Relaxed structures: Y2CdZrO6

A uniaxial stress strained Y2CdZrO6 along [100]. Positive strain is tensile. Indices refer to the conventional cell of the ordered crystal (P21/c). The atoms and the rest of the lattice relaxed, so that the only stress is the imposed one.

Y2CdZrO6 (P21/c), -3% uniaxial strain along [100], relaxed in PBE (VASP):
{"group": "P2_1/c", "cell": {"a": 8.861, "b": 5.428, "c": 5.787, "beta": 90.4}, "sites": [["Cd", "2c", 0, 0, 0.5], ["O", "4e", 0.0999, 0.7004, 0.2978], ["O", "4e", 0.2883, 0.1558, 0.4272], ["O", "4e", 0.4184, 0.7044, 0.2916], ["Y", "4e", 0.2455, 0.538, 0.5635], ["Zr", "2d", 0.5, 0, 0.5]]}

Y2CdZrO6 (P21/c), -1.5% uniaxial strain along [100], relaxed in PBE (VASP):
{"group": "P2_1/c", "cell": {"a": 8.998, "b": 5.404, "c": 5.771, "beta": 90.76}, "sites": [["Cd", "2c", 0, 0, 0.5], ["O", "4e", 0.103, 0.7041, 0.2944], ["O", "4e", 0.2912, 0.1564, 0.4251], ["O", "4e", 0.4182, 0.7045, 0.2904], ["Y", "4e", 0.248, 0.5395, 0.5616], ["Zr", "2d", 0.5, 0, 0.5]]}

Y2CdZrO6 (P21/c), +1.5% uniaxial strain along [100], relaxed in PBE (VASP):
{"group": "P2_1/c", "cell": {"a": 9.272, "b": 5.353, "c": 5.744, "beta": 91.47}, "sites": [["Cd", "2c", 0, 0, 0.5], ["O", "4e", 0.1076, 0.7097, 0.2886], ["O", "4e", 0.2972, 0.158, 0.4205], ["O", "4e", 0.4174, 0.7045, 0.2877], ["Y", "4e", 0.252, 0.542, 0.5582], ["Zr", "2d", 0.5, 0, 0.5]]}

Y2CdZrO6 (P21/c), +3% uniaxial strain along [100], relaxed in PBE (VASP):
{"group": "P2_1/c", "cell": {"a": 9.409, "b": 5.326, "c": 5.733, "beta": 91.83}, "sites": [["Cd", "2c", 0, 0, 0.5], ["O", "4e", 0.1096, 0.7119, 0.2859], ["O", "4e", 0.3001, 0.1589, 0.4179], ["O", "4e", 0.417, 0.7044, 0.2864], ["Y", "4e", 0.2539, 0.5431, 0.5565], ["Zr", "2d", 0.5, 0, 0.5]]}

Y2CdZrO6 (P21/c), +3% uniaxial strain along [100], other dimensions held, relaxed in PBE (VASP):
{"group": "P2_1/c", "cell": {"a": 9.409, "b": 5.379, "c": 5.757, "beta": 91.15}, "sites": [["Cd", "2c", 0, 0, 0.5], ["O", "4e", 0.1095, 0.7123, 0.2888], ["O", "4e", 0.3009, 0.1602, 0.4198], ["O", "4e", 0.4167, 0.7072, 0.2859], ["Y", "4e", 0.2539, 0.5432, 0.5577], ["Zr", "2d", 0.5, 0, 0.5]]}
